Relaxed structures: TiSi6C7

The amount of B in TiSi6C7 was varied, by putting it in place of one C atom (site 3 of 7) in cells of 42 and 14 atoms. In each cell the atoms and the lattice relaxed.

B substituting for C (site 3 of 7) in TiSi6C7 (R3m), 4.76% B, spin-polarized, relaxed in PBEsol (VASP):
42
Lattice="-4.6806 -2.7016 -0.0079 -4.6812 2.7027 -0.0158 1.5148 -0.8746 -17.9198" pbc="T T T"
C -4.749 -2.656 -17.397
C -6.315 0.037 -17.405
C -3.186 0.038 -17.39
Si -4.746 -2.578 -15.474
Si -6.381 -0.005 -15.482
Si -3.111 -0.005 -15.462
B -4.753 0.943 -14.985
C -6.307 -1.761 -14.895
C -3.188 -1.764 -14.887
Ti -4.677 0.899 -12.853
Ti -3.118 -1.802 -12.837
Ti -1.559 0.9 -12.837
C -6.235 -0.002 -12.017
C -3.119 -0.001 -12.009
C 0.006 -0.004 -12.002
Si -6.244 0.003 -10.141
Si -3.125 0.003 -10.132
Si -0.003 0.001 -10.125
C -4.686 -0.898 -9.51
C -1.566 -0.897 -9.503
C -3.126 1.805 -9.51
Si -4.69 -0.895 -7.618
Si -1.569 -0.895 -7.61
Si -3.129 1.807 -7.618
C -3.131 -1.795 -6.997
C -4.691 0.907 -7.005
C -1.571 0.907 -6.997
Si -3.133 -1.794 -5.099
Si -4.693 0.908 -5.107
Si -1.573 0.909 -5.099
C -4.694 -0.892 -4.481
C -1.574 -0.893 -4.475
C -3.134 1.809 -4.481
Si -4.698 -0.89 -2.588
Si -1.577 -0.891 -2.582
Si -3.138 1.812 -2.588
C -6.259 0.013 -1.979
C -3.139 0.011 -1.97
C -0.019 0.01 -1.963
Si -6.263 0.019 -0.082
Si -3.138 0.01 -0.073
Si -0.027 0.01 -0.067

B substituting for C (site 3 of 7) in TiSi6C7 (R3m), 14.3% B, relaxed in PBEsol (VASP):
14
Lattice="-3.1098 0 0 1.5549 -2.6931 0 1.5549 0.8977 18.4253" pbc="T T T"
C 0 -1.795 0.395
Si 0 -1.795 2.287
B -1.555 -0.898 3.206
Ti -1.555 -0.898 5.434
C 0 -1.795 6.262
Si 0 -1.795 8.136
C 0 0 8.766
Si 0 0 10.655
C 1.555 -0.898 11.276
Si 1.555 -0.898 13.171
C 0 0 13.799
Si 0 0 15.688
C 0 -1.795 16.31
Si 0 -1.795 18.2
